Relaxed structures: B3N2P

Shear strain was applied to B3N2P between [001] and [100]. The strain is the decrease of the right angle between them, in hundredths of a radian. Indices refer to the conventional cell of the ordered crystal (Imm2). Only the atoms relaxed in the strained cells.

B3N2P (Imm2), +1.5% shear strain between [001] and [100], relaxed in PBE (VASP):
{"group": "Cm", "cell": {"a": 4.811, "b": 8.44, "c": 2.792, "beta": 124.6}, "sites": [["B", "2a", 0.0597, 0, 0.0573], ["B", "4b", 0.4743, 0.1868, 0.9757], ["N", "4b", 0.2453, 0.1726, 0.2447], ["P", "2a", 0.251, 0.5, 0.2519]]}

B3N2P (Imm2), +3% shear strain between [001] and [100], relaxed in PBE (VASP):
{"group": "Cm", "cell": {"a": 4.777, "b": 8.44, "c": 2.792, "beta": 124.03}, "sites": [["B", "2a", 0.4403, 0.5, 0.945], ["B", "4b", 0.0255, 0.3132, 0.0228], ["N", "4b", 0.2549, 0.3274, 0.7561], ["P", "2a", 0.249, 0, 0.7472]]}

B3N2P (Imm2), +4.5% shear strain between [001] and [100], relaxed in PBE (VASP):
{"group": "Cm", "cell": {"a": 4.743, "b": 8.44, "c": 2.792, "beta": 123.45}, "sites": [["B", "2a", 0.4402, 0.5, 0.9473], ["B", "4b", 0.0252, 0.3132, 0.021], ["N", "4b", 0.2552, 0.3274, 0.7572], ["P", "2a", 0.2491, 0, 0.7463]]}
